Relaxed structures: LiZnSb

One point defect at a time was put into LiZnSb: Sb vacancy; Zn interstitial. The perfect cell has 24 atoms. Its lattice was held, and the atoms relaxed.

LiZnSb (Cmc21), relaxed in LDA (VASP):
{"group": "Cmc2_1", "cell": {"a": 4.344, "b": 7.524, "c": 7.033}, "sites": [["Li", "4a", 0, 0.0003, 0.3281], ["Sb", "4a", 0, 0.3338, 0.6044], ["Zn", "4a", 0, 0.3329, 0.9865]]}

A neutral Sb vacancy in LiZnSb (Cmc21), 24-atom cell, relaxed in LDA (VASP):
23
Lattice="-2.172 -3.7619 -7.0331 2.172 3.7619 -7.0331 8.6878 0 0" pbc="T T T"
Li 4.352 -0.004 -12.865
Li 8.673 0.437 -12.556
Sb 2.177 -1.253 -11.313
Sb 6.519 -1.256 -11.271
Zn 2.064 1.316 -10.566
Zn 6.654 1.322 -10.542
Li 4.34 0.002 -9.396
Li 0.009 -0.032 -9.286
Sb 2.165 1.258 -7.893
Sb 4.305 -2.554 -7.798
Sb 6.536 1.311 -7.798
Sb 0.027 -2.524 -7.719
Zn 6.487 -1.238 -7.396
Zn 2.18 -1.172 -6.946
Zn 4.277 2.46 -6.946
Zn 8.772 2.459 -6.886
Li 4.682 -0.195 -5.508
Li 8.302 -0.206 -5.522
Sb 2.174 -1.259 -4.28
Zn 6.526 1.1 -3.509
Zn 2.176 1.252 -3.437
Li 4.309 0.02 -2.366
Li 0.032 0.008 -2.253

A neutral Zn interstitial in LiZnSb (Cmc21), 24-atom cell, relaxed in LDA (VASP):
25
Lattice="-2.172 -3.7619 -7.0331 2.172 3.7619 -7.0331 8.6878 0 0" pbc="T T T"
Li 4.266 0.073 -12.871
Li 8.611 0.061 -12.831
Sb 2.135 -1.216 -11.514
Sb 6.382 -1.199 -11.327
Zn 6.401 1.337 -10.592
Zn 1.947 1.224 -10.429
Li 4.329 0.203 -9.43
Zn 8.406 0.18 -9.447
Li 1.82 -1.034 -9.012
Sb 4.164 -2.388 -7.762
Sb 6.457 1.305 -7.832
Sb -0.092 -2.427 -7.73
Sb 2.07 1.319 -7.73
Zn 4.28 2.561 -7.119
Zn 6.387 -1.187 -6.988
Zn 8.58 2.611 -6.988
Zn 2.036 -1.159 -6.642
Li 8.512 0.118 -5.892
Li 4.256 0.056 -5.837
Sb 6.416 -1.14 -4.293
Sb 1.989 -1.132 -4.087
Zn 6.384 1.347 -3.417
Zn 2.1 1.488 -3.396
Li 4.176 -0.064 -2.397
Li 8.593 0.072 -2.321
